Relaxed structures: Zr

A uniaxial stress strained pure Zr along [11-20]. Positive strain is tensile. The atoms and the rest of the lattice relaxed, so that the only stress is the imposed one.

Zr (P63/mmc), -1% uniaxial strain along [11-20], relaxed in PBE (VASP):
{"group": "Cmcm", "cell": {"a": 3.201, "b": 5.618, "c": 5.185}, "sites": [["Zr", "4c", 0, 0.3358, 0.25]]}

Zr (P63/mmc), -1% uniaxial strain along [11-20], relaxed in PBEsol (Quantum ESPRESSO):
{"group": "Cmcm", "cell": {"a": 3.152, "b": 5.536, "c": 5.129}, "sites": [["Zr", "4c", 0, 0.3369, 0.25]]}

Zr (P63/mmc), -1% uniaxial strain along [11-20], relaxed in r2SCAN (VASP):
{"group": "Cmcm", "cell": {"a": 3.214, "b": 5.639, "c": 5.164}, "sites": [["Zr", "4c", 0, 0.3353, 0.25]]}

Zr (P63/mmc), +1% uniaxial strain along [11-20], relaxed in PBE (VASP):
{"group": "Cmcm", "cell": {"a": 3.265, "b": 5.58, "c": 5.158}, "sites": [["Zr", "4c", 0, 0.3311, 0.75]]}

Zr (P63/mmc), +1% uniaxial strain along [11-20], relaxed in PBEsol (Quantum ESPRESSO):
{"group": "Cmcm", "cell": {"a": 3.215, "b": 5.491, "c": 5.103}, "sites": [["Zr", "4c", 0, 0.3302, 0.75]]}

Zr (P63/mmc), +1% uniaxial strain along [11-20], relaxed in r2SCAN (VASP):
{"group": "Cmcm", "cell": {"a": 3.279, "b": 5.606, "c": 5.137}, "sites": [["Zr", "4c", 0, 0.3315, 0.75]]}

Zr (P63/mmc), +2% uniaxial strain along [11-20], relaxed in PBE (VASP):
{"group": "Cmcm", "cell": {"a": 3.298, "b": 5.56, "c": 5.142}, "sites": [["Zr", "4c", 0, 0.3292, 0.75]]}

Zr (P63/mmc), +2% uniaxial strain along [11-20], relaxed in PBEsol (Quantum ESPRESSO):
{"group": "Cmcm", "cell": {"a": 3.247, "b": 5.468, "c": 5.087}, "sites": [["Zr", "4c", 0, 0.3278, 0.75]]}

Zr (P63/mmc), +2% uniaxial strain along [11-20], relaxed in r2SCAN (VASP):
{"group": "Cmcm", "cell": {"a": 3.311, "b": 5.588, "c": 5.121}, "sites": [["Zr", "4c", 0, 0.3297, 0.75]]}

Zr (P63/mmc), +2% uniaxial strain along [11-20], other dimensions held, relaxed in PBE (VASP):
{"group": "Cmcm", "cell": {"a": 3.298, "b": 5.6, "c": 5.172}, "sites": [["Zr", "4c", 0, 0.3302, 0.75]]}

Zr (P63/mmc), +2% uniaxial strain along [11-20], other dimensions held, relaxed in PBEsol (Quantum ESPRESSO):
{"group": "Cmcm", "cell": {"a": 3.247, "b": 5.514, "c": 5.117}, "sites": [["Zr", "4c", 0, 0.3298, 0.75]]}

Zr (P63/mmc), +2% uniaxial strain along [11-20], other dimensions held, relaxed in r2SCAN (VASP):
{"group": "Cmcm", "cell": {"a": 3.311, "b": 5.622, "c": 5.151}, "sites": [["Zr", "4c", 0, 0.3307, 0.75]]}
